Sn4SSeTe6 (P3m1)

Sn4SSeTe6 was modelled from Mo4SSeTe6 (P3m1; itself made from MoTe2 by substitution) by replacing Mo by Sn.

How was it computed?
rev-vdW-DF2: plane-wave DFT (VASP), gave the structure

Computing times, on virtual CPUs of a shared server
Method | k-points | One run
rev-vdW-DF2 (VASP) | 11×11×1 | 3.2 min on 16 CPUs
One run is the wall time to compute the 12-atom cell from scratch, at fixed geometry with those k-points, plus any analysis of its bands, orbitals and charges, which differs between methods.

The cell's proportions changed by 32% as it relaxed. A machine-learned potential finds that this structure, once disturbed, distorts and gains at least 107 meV per atom. The density of states is a broadened average over interpolated bands, and can be 20% or more from the value at the Fermi level itself. The formation energy's elemental references include the S8 molecule.

Where are the atoms?
The crystal is trigonal (P3m1). Its primitive cell in fractional coordinates:
a, b, c = 4.08, 4.08, 24.614 Å; α, β, γ = 90°, 90°, 120°
S 0.6667 0.3333 0.5543
Se 0.6667 0.3333 0.2056
Sn 0.6667 0.3333 0.8754
Sn 0.3333 0.6667 0.6122
Sn 0.6667 0.3333 0.3756
Sn 0.3333 0.6667 0.1335
Te 0.6667 0.3333 0.7012
Te 0.3333 0.6667 0.9517
Te 0.3333 0.6667 0.7908
Te 0.3333 0.6667 0.4508
Te 0.3333 0.6667 0.2941
Te 0.6667 0.3333 0.0548

What does the calculation predict?
Formation energy (eV/atom): rev-vdW-DF2 gives −0.073
Volume per atom (Å³): rev-vdW-DF2 gives 29.57
Density of states within 0.4 eV of E_F (states/eV per atom): rev-vdW-DF2 gives 0.57

It has no band gap in rev-vdW-DF2, and the states at the Fermi level are mainly Te p.